Relaxed structures: CBr2Se4

In CBr2Se4, every Br atom was replaced by Cl or I. Each began in the structure of CBr2Se4, and the atoms and the lattice relaxed within its symmetry.

CBr2Se4 (Pna21), relaxed in vdW-DF3-opt2 (Quantum ESPRESSO) (doubtful: it relaxed to a cell whose proportions differ from the given one's by over 8%):
{"group": "Pna2_1", "cell": {"a": 20.72, "b": 4.099, "c": 8.674}, "sites": [["Br", "4a", 0.0204, 0.8906, 0.247], ["Br", "4a", 0.1721, 0.4739, 0.4089], ["C", "4a", 0.1185, 0.4189, 0.7472], ["Se", "4a", 0.0744, 0.2735, 0.5718], ["Se", "4a", 0.0855, 0.3964, 0.9452], ["Se", "4a", 0.1877, 0.6409, 0.0188], ["Se", "4a", 0.2007, 0.6064, 0.7436]]}

CBr2Se4 (Pna21), relaxed in LDA (CP2K) (doubtful: it relaxed to a cell whose proportions differ from the given one's by over 8%):
{"group": "Pna2_1", "cell": {"a": 20.153, "b": 4.051, "c": 8.512}, "sites": [["Br", "4a", 0.0214, 0.888, 0.2471], ["Br", "4a", 0.1729, 0.5021, 0.4082], ["C", "4a", 0.1189, 0.4281, 0.7469], ["Se", "4a", 0.0739, 0.2853, 0.5693], ["Se", "4a", 0.086, 0.3967, 0.947], ["Se", "4a", 0.1893, 0.6528, 0.0211], ["Se", "4a", 0.202, 0.6242, 0.7428]]}

CCl2Se4 (Pna21), relaxed in rVV10 (our DFT code):
{"group": "Pna2_1", "cell": {"a": 20.516, "b": 4.13, "c": 8.36}, "sites": [["C", "4a", 0.1188, 0.4182, 0.7466], ["Cl", "4a", 0.0152, 0.8915, 0.2418], ["Cl", "4a", 0.1682, 0.4559, 0.403], ["Se", "4a", 0.0745, 0.2693, 0.5639], ["Se", "4a", 0.0853, 0.389, 0.9528], ["Se", "4a", 0.1883, 0.6404, 0.0312], ["Se", "4a", 0.2014, 0.6131, 0.7431]]}

CCl2Se4 (Pna21), relaxed in r2SCAN+D3(BJ) (our DFT code) (doubtful: it relaxed to a cell whose proportions differ from the given one's by over 8%):
{"group": "Pna2_1", "cell": {"a": 20.45, "b": 4.118, "c": 8.422}, "sites": [["C", "4a", 0.1186, 0.4144, 0.7456], ["Cl", "4a", 0.0134, 0.8799, 0.2368], ["Cl", "4a", 0.1701, 0.4502, 0.4155], ["Se", "4a", 0.0758, 0.2704, 0.5652], ["Se", "4a", 0.0841, 0.3913, 0.9462], ["Se", "4a", 0.1854, 0.6285, 0.0258], ["Se", "4a", 0.2009, 0.5987, 0.7473]]}

CCl2Se4 (Pna21), relaxed in vdW-DF3-opt2 (Quantum ESPRESSO) (doubtful: it relaxed to a cell whose proportions differ from the given one's by over 8%):
{"group": "Pna2_1", "cell": {"a": 20.355, "b": 4.061, "c": 8.363}, "sites": [["C", "4a", 0.1188, 0.4168, 0.7457], ["Cl", "4a", 0.0144, 0.8881, 0.2397], ["Cl", "4a", 0.1696, 0.4614, 0.4106], ["Se", "4a", 0.075, 0.2695, 0.5627], ["Se", "4a", 0.0842, 0.3866, 0.9495], ["Se", "4a", 0.187, 0.6364, 0.0294], ["Se", "4a", 0.2017, 0.6114, 0.7448]]}

CCl2Se4 (Pna21), relaxed in LDA (CP2K):
{"group": "Pna2_1", "cell": {"a": 19.837, "b": 4.013, "c": 8.138}, "sites": [["C", "4a", 0.119, 0.4243, 0.7458], ["Cl", "4a", 0.0152, 0.884, 0.2418], ["Cl", "4a", 0.1699, 0.4729, 0.406], ["Se", "4a", 0.0742, 0.274, 0.5603], ["Se", "4a", 0.0846, 0.3922, 0.9537], ["Se", "4a", 0.1888, 0.6528, 0.0327], ["Se", "4a", 0.2028, 0.6262, 0.7422]]}

CI2Se4 (Pna21), relaxed in rVV10 (our DFT code) (doubtful: it relaxed to a cell whose proportions differ from the given one's by over 8%):
{"group": "Pna2_1", "cell": {"a": 21.886, "b": 4.271, "c": 9.035}, "sites": [["C", "4a", 0.1188, 0.4225, 0.7512], ["I", "4a", 0.0253, 0.8948, 0.2557], ["I", "4a", 0.1751, 0.4644, 0.3962], ["Se", "4a", 0.0757, 0.2704, 0.5853], ["Se", "4a", 0.0887, 0.4214, 0.9441], ["Se", "4a", 0.1882, 0.6606, 0.0087], ["Se", "4a", 0.1977, 0.5977, 0.7412]]}

CI2Se4 (Pna21), relaxed in r2SCAN+D3(BJ) (our DFT code) (doubtful: it relaxed to a cell whose proportions differ from the given one's by over 8%):
{"group": "Pna2_1", "cell": {"a": 21.792, "b": 4.299, "c": 9.029}, "sites": [["C", "4a", 0.1189, 0.4217, 0.7498], ["I", "4a", 0.0222, 0.8888, 0.2553], ["I", "4a", 0.1756, 0.4626, 0.4052], ["Se", "4a", 0.0763, 0.2749, 0.5856], ["Se", "4a", 0.0892, 0.4186, 0.9402], ["Se", "4a", 0.1863, 0.6494, 0.0042], ["Se", "4a", 0.197, 0.5927, 0.7421]]}

CI2Se4 (Pna21), relaxed in vdW-DF3-opt2 (Quantum ESPRESSO) (doubtful: it relaxed to a cell whose proportions differ from the given one's by over 8%):
{"group": "Pna2_1", "cell": {"a": 21.536, "b": 4.228, "c": 9.045}, "sites": [["C", "4a", 0.1184, 0.4248, 0.7497], ["I", "4a", 0.0252, 0.895, 0.2532], ["I", "4a", 0.1766, 0.4792, 0.4057], ["Se", "4a", 0.0757, 0.2739, 0.583], ["Se", "4a", 0.0871, 0.4183, 0.9404], ["Se", "4a", 0.1863, 0.6602, 0.0075], ["Se", "4a", 0.1979, 0.6037, 0.7428]]}

CI2Se4 (Pna21), relaxed in LDA (CP2K) (doubtful: it relaxed to a cell whose proportions differ from the given one's by over 8%):
{"group": "Pna2_1", "cell": {"a": 20.743, "b": 4.181, "c": 9.021}, "sites": [["C", "4a", 0.1167, 0.4281, 0.7486], ["I", "4a", 0.0307, 0.8876, 0.2461], ["I", "4a", 0.18, 0.504, 0.4149], ["Se", "4a", 0.0752, 0.2777, 0.5797], ["Se", "4a", 0.0819, 0.4242, 0.9357], ["Se", "4a", 0.1824, 0.6712, 0.0094], ["Se", "4a", 0.1985, 0.6075, 0.748]]}

CI2Se4 (Pna21), held on the lattice of CBr2Se4, relaxed in HSE06+D3 (VASP):
{"group": "Pna2_1", "cell": {"a": 21.313, "b": 4.433, "c": 8.553}, "sites": [["C", "4a", 0.1234, 0.4368, 0.7513], ["I", "4a", 0.0132, 0.9108, 0.2678], ["I", "4a", 0.173, 0.5103, 0.3819], ["Se", "4a", 0.0773, 0.2926, 0.5837], ["Se", "4a", 0.1001, 0.4017, 0.956], ["Se", "4a", 0.1954, 0.6607, 0.0093], ["Se", "4a", 0.1989, 0.6359, 0.7324]]}

CI2Se4 (Pna21), held on the lattice of CBr2Se4, relaxed in rVV10 (our DFT code) (doubtful: it relaxed to a cell whose proportions differ from the given one's by over 8%):
{"group": "Pna2_1", "cell": {"a": 20.954, "b": 4.156, "c": 8.674}, "sites": [["C", "4a", 0.1202, 0.45, 0.7523], ["I", "4a", 0.0234, 0.9308, 0.2601], ["I", "4a", 0.1731, 0.5245, 0.383], ["Se", "4a", 0.0748, 0.2913, 0.5811], ["Se", "4a", 0.0922, 0.4226, 0.9546], ["Se", "4a", 0.1941, 0.6994, 0.0149], ["Se", "4a", 0.1996, 0.6583, 0.7364]]}

CI2Se4 (Pna21), held on the lattice of CBr2Se4, relaxed in r2SCAN+D3(BJ) (our DFT code) (doubtful: it relaxed to a cell whose proportions differ from the given one's by over 8%):
{"group": "Pna2_1", "cell": {"a": 20.884, "b": 4.162, "c": 8.683}, "sites": [["C", "4a", 0.1199, 0.4445, 0.7509], ["I", "4a", 0.022, 0.9196, 0.2593], ["I", "4a", 0.1739, 0.5144, 0.391], ["Se", "4a", 0.0751, 0.2904, 0.5817], ["Se", "4a", 0.0919, 0.4199, 0.9502], ["Se", "4a", 0.1918, 0.6829, 0.0109], ["Se", "4a", 0.199, 0.6445, 0.7385]]}

CI2Se4 (Pna21), held on the lattice of CBr2Se4, relaxed in vdW-DF3-opt2 (Quantum ESPRESSO) (doubtful: it relaxed to a cell whose proportions differ from the given one's by over 8%):
{"group": "Pna2_1", "cell": {"a": 20.736, "b": 4.1, "c": 8.667}, "sites": [["C", "4a", 0.12, 0.4492, 0.7508], ["I", "4a", 0.0234, 0.9256, 0.2582], ["I", "4a", 0.1745, 0.5328, 0.3903], ["Se", "4a", 0.075, 0.2924, 0.5786], ["Se", "4a", 0.0908, 0.4197, 0.9513], ["Se", "4a", 0.1925, 0.6952, 0.0147], ["Se", "4a", 0.2001, 0.6582, 0.7384]]}

CI2Se4 (Pna21), held on the lattice of CBr2Se4, relaxed in LDA (CP2K) (doubtful: it relaxed to a cell whose proportions differ from the given one's by over 8%):
{"group": "Pna2_1", "cell": {"a": 20.16, "b": 4.046, "c": 8.515}, "sites": [["C", "4a", 0.1202, 0.4567, 0.7499], ["I", "4a", 0.0245, 0.9265, 0.2559], ["I", "4a", 0.1764, 0.5657, 0.3932], ["Se", "4a", 0.0754, 0.3025, 0.5743], ["Se", "4a", 0.0897, 0.4226, 0.9512], ["Se", "4a", 0.1919, 0.7112, 0.0181], ["Se", "4a", 0.2012, 0.674, 0.7398]]}
